Relaxed structures: TiTaCN

In TiTaCN, one Ti atom in 13 was replaced by V or Bi. All runs used one cell of 52 atoms, in which the atoms and the lattice relaxed.

TiTaCN (R3m), relaxed in r2SCAN+D3(BJ):
{"group": "R3m", "cell": {"a": 3.07, "c": 15.11}, "sites": [["C", "3a", 0, 0, 0.9979], ["N", "3a", 0, 0, 0.5008], ["Ta", "3a", 0, 0, 0.7471], ["Ti", "3a", 0, 0, 0.2542]]}

V substituting for Ti in TiTaCN (R3m), 1 in 13, relaxed in r2SCAN:
{"group": "R3", "cell": {"a": 11.107, "c": 15.142}, "sites": [["C", "3a", 0, 0, 0.998], ["C", "9b", 0.0259, 0.4361, 0.6648], ["C", "9b", 0.0512, 0.8719, 0.3307], ["C", "9b", 0.1023, 0.743, 0.665], ["C", "9b", 0.1797, 0.0516, 0.6643], ["N", "3a", 0, 0, 0.5002], ["N", "9b", 0.0258, 0.4357, 0.1675], ["N", "9b", 0.0502, 0.8703, 0.8334], ["N", "9b", 0.1028, 0.7439, 0.1671], ["N", "9b", 0.1783, 0.051, 0.1678], ["Ta", "3a", 0, 0, 0.7473], ["Ta", "9b", 0.0268, 0.4358, 0.4132], ["Ta", "9b", 0.0511, 0.8726, 0.0813], ["Ta", "9b", 0.1021, 0.7449, 0.4132], ["Ta", "9b", 0.1793, 0.0511, 0.4131], ["Ti", "9b", 0.0262, 0.4356, 0.9201], ["Ti", "9b", 0.0505, 0.8711, 0.5875], ["Ti", "9b", 0.1041, 0.7449, 0.9203], ["Ti", "9b", 0.1793, 0.0506, 0.9212], ["V", "3a", 0, 0, 0.2636]]}

V substituting for Ti in TiTaCN (R3m), 1 in 13, relaxed in PBEsol:
{"group": "R3", "cell": {"a": 11.043, "c": 15.033}, "sites": [["C", "3a", 0, 0, 0.9976], ["C", "9b", 0.0258, 0.4361, 0.6644], ["C", "9b", 0.0511, 0.8723, 0.3303], ["C", "9b", 0.1024, 0.7431, 0.6645], ["C", "9b", 0.1797, 0.0514, 0.6641], ["N", "3a", 0, 0, 0.5009], ["N", "9b", 0.0259, 0.4358, 0.168], ["N", "9b", 0.0503, 0.8703, 0.834], ["N", "9b", 0.1028, 0.7439, 0.1677], ["N", "9b", 0.1777, 0.0508, 0.1685], ["Ta", "3a", 0, 0, 0.7477], ["Ta", "9b", 0.0264, 0.4359, 0.4138], ["Ta", "9b", 0.0511, 0.8724, 0.0815], ["Ta", "9b", 0.1022, 0.7449, 0.4136], ["Ta", "9b", 0.1796, 0.0513, 0.4137], ["Ti", "9b", 0.0263, 0.4357, 0.9196], ["Ti", "9b", 0.0507, 0.8712, 0.5869], ["Ti", "9b", 0.1037, 0.7446, 0.9197], ["Ti", "9b", 0.1793, 0.0507, 0.9204], ["V", "3a", 0, 0, 0.2621]]}

V substituting for Ti in TiTaCN (R3m), 1 in 13, relaxed in r2SCAN+D3(BJ):
{"group": "R3", "cell": {"a": 11.065, "c": 15.082}, "sites": [["C", "3a", 0, 0, 0.9979], ["C", "9b", 0.0258, 0.4361, 0.6646], ["C", "9b", 0.0512, 0.8719, 0.3305], ["C", "9b", 0.1024, 0.743, 0.6648], ["C", "9b", 0.1797, 0.0516, 0.6642], ["N", "3a", 0, 0, 0.5004], ["N", "9b", 0.0258, 0.4357, 0.1677], ["N", "9b", 0.0502, 0.8703, 0.8337], ["N", "9b", 0.1028, 0.7439, 0.1673], ["N", "9b", 0.1782, 0.0509, 0.1681], ["Ta", "3a", 0, 0, 0.7473], ["Ta", "9b", 0.0267, 0.4358, 0.4133], ["Ta", "9b", 0.0512, 0.8726, 0.0813], ["Ta", "9b", 0.1022, 0.7449, 0.4132], ["Ta", "9b", 0.1793, 0.0511, 0.4132], ["Ti", "9b", 0.0262, 0.4356, 0.92], ["Ti", "9b", 0.0505, 0.8712, 0.5873], ["Ti", "9b", 0.1041, 0.7448, 0.9201], ["Ti", "9b", 0.1793, 0.0506, 0.921], ["V", "3a", 0, 0, 0.2631]]}

Bi substituting for Ti in TiTaCN (R3m), 1 in 13, relaxed in r2SCAN:
{"group": "R3", "cell": {"a": 11.195, "c": 15.332}, "sites": [["Bi", "3a", 0, 0, 0.2497], ["C", "3a", 0, 0, 0.9987], ["C", "9b", 0.0242, 0.4349, 0.6642], ["C", "9b", 0.053, 0.8672, 0.3381], ["C", "9b", 0.1037, 0.7458, 0.6644], ["C", "9b", 0.1782, 0.0525, 0.6644], ["N", "3a", 0, 0, 0.5], ["N", "9b", 0.0247, 0.4365, 0.1666], ["N", "9b", 0.0524, 0.8745, 0.8346], ["N", "9b", 0.1011, 0.7432, 0.1682], ["N", "9b", 0.1924, 0.0543, 0.1605], ["Ta", "3a", 0, 0, 0.7458], ["Ta", "9b", 0.0274, 0.4366, 0.412], ["Ta", "9b", 0.0523, 0.8686, 0.0768], ["Ta", "9b", 0.1027, 0.7377, 0.4154], ["Ta", "9b", 0.1851, 0.0533, 0.4176], ["Ti", "9b", 0.0186, 0.4312, 0.9225], ["Ti", "9b", 0.0521, 0.871, 0.5876], ["Ti", "9b", 0.096, 0.7446, 0.9212], ["Ti", "9b", 0.1811, 0.0503, 0.9211]]}

Bi substituting for Ti in TiTaCN (R3m), 1 in 13, relaxed in PBEsol:
{"group": "R3", "cell": {"a": 11.13, "c": 15.22}, "sites": [["Bi", "3a", 0, 0, 0.2502], ["C", "3a", 0, 0, 0.998], ["C", "9b", 0.0243, 0.435, 0.6639], ["C", "9b", 0.0532, 0.867, 0.3375], ["C", "9b", 0.1036, 0.7457, 0.6642], ["C", "9b", 0.1781, 0.0527, 0.664], ["N", "3a", 0, 0, 0.5007], ["N", "9b", 0.0241, 0.4364, 0.1673], ["N", "9b", 0.0526, 0.8749, 0.8351], ["N", "9b", 0.1007, 0.7431, 0.1687], ["N", "9b", 0.1925, 0.0543, 0.1612], ["Ta", "3a", 0, 0, 0.7464], ["Ta", "9b", 0.0282, 0.4367, 0.4121], ["Ta", "9b", 0.052, 0.8691, 0.0774], ["Ta", "9b", 0.1028, 0.7383, 0.416], ["Ta", "9b", 0.1847, 0.0532, 0.4182], ["Ti", "9b", 0.0187, 0.4315, 0.9214], ["Ti", "9b", 0.0521, 0.8712, 0.5869], ["Ti", "9b", 0.0963, 0.7447, 0.9205], ["Ti", "9b", 0.1808, 0.0505, 0.9204]]}

Bi substituting for Ti in TiTaCN (R3m), 1 in 13, relaxed in r2SCAN+D3(BJ):
{"group": "R3", "cell": {"a": 11.152, "c": 15.271}, "sites": [["Bi", "3a", 0, 0, 0.2498], ["C", "3a", 0, 0, 0.9986], ["C", "9b", 0.0243, 0.4349, 0.6641], ["C", "9b", 0.053, 0.8672, 0.3378], ["C", "9b", 0.1037, 0.7457, 0.6643], ["C", "9b", 0.1782, 0.0525, 0.6642], ["N", "3a", 0, 0, 0.5002], ["N", "9b", 0.0246, 0.4365, 0.1669], ["N", "9b", 0.0524, 0.8746, 0.8348], ["N", "9b", 0.101, 0.7432, 0.1684], ["N", "9b", 0.1925, 0.0543, 0.1608], ["Ta", "3a", 0, 0, 0.7459], ["Ta", "9b", 0.0277, 0.4367, 0.412], ["Ta", "9b", 0.0523, 0.8686, 0.077], ["Ta", "9b", 0.1027, 0.7377, 0.4155], ["Ta", "9b", 0.185, 0.0532, 0.4177], ["Ti", "9b", 0.0188, 0.4314, 0.9222], ["Ti", "9b", 0.052, 0.871, 0.5874], ["Ti", "9b", 0.0962, 0.7447, 0.921], ["Ti", "9b", 0.181, 0.0504, 0.921]]}
